Computed properties of BaSrCd4In2Ga2 (Amm2)

BaSrCd4In2Ga2 was derived from BaMg2InGa (I4mm) by replacing 50% of the Ba by Sr in an ordered pattern, then replacing Mg by Cd.

How was it computed?
r2SCAN: meta-GGA DFT (our DFT code), gave the structure
HSE06: hybrid DFT (our DFT code), relaxed for itself
PBEsol: plane-wave DFT (our DFT code), relaxed for itself

Computing times, on virtual CPUs of a shared AMD EPYC server
Method | k-points | One run
r2SCAN (our DFT code) | 5×5×5 | 2 min on 1 CPU
PBEsol (our DFT code) | 5×5×5 | 89 s on 1 CPU
MS-B86bl (VASP) | 5×5×5 | not given
r2SCAN+rVV10+SOC (our DFT code) | 5×5×5 | 94 s on 4 CPUs
HSE06 (our DFT code) | 5×5×5 | 79 s on 8 CPUs
HISS (our DFT code) | 5×5×5 | 82 s on 8 CPUs
One run is the wall time to compute the 10-atom cell from scratch, at fixed geometry with those k-points, plus any analysis of its bands, orbitals and charges, which differs between methods.

HSE06 tends to make a metal's bands too wide and its moments too large, so a GGA is often nearer to measurement. The density of states is a broadened average over interpolated bands, and can be 20% or more from the value at the Fermi level itself.

Where are the atoms?
The crystal is orthorhombic (Amm2). Its primitive cell in JSON:
{"lattice_angstrom": [[4.6877, 4.6877, 0.0], [-4.7234, 4.7234, 0.0], [-2.3439, -2.3439, 5.9215]], "species": ["Cd", "Cd", "Cd", "Cd", "Ga", "Ga", "In", "In", "Sr", "Ba"], "fractional": [[0.4886, 0.247, 0.4787], [0.99, 0.753, 0.4787], [0.99, 0.247, 0.4787], [0.4886, 0.753, 0.4787], [0.6138, 0.0, 0.2275], [0.1143, 0.5, 0.2285], [0.885, 0.5, 0.77], [0.3868, 0.0, 0.7736], [0.0014, 0.0, 0.0027], [0.5006, 0.5, 0.0013]]}

What does the calculation predict?
Method | Formation energy (eV/atom) | Volume per atom (Å³) | Bulk modulus (GPa) | Density of states at E_F (states/eV per atom)
r2SCAN | −0.406 | 26.22 | n/a | 0.38
HSE06 | −0.368 | 26.62 | 43 | 0.35
PBEsol | −0.354 | 25.31 | 48 | 0.40

It has no band gap in r2SCAN. It has none in HSE06 or HISS either.

What is known of its stability?
At 0 K, r2SCAN finds no imaginary vibration at the zone centre.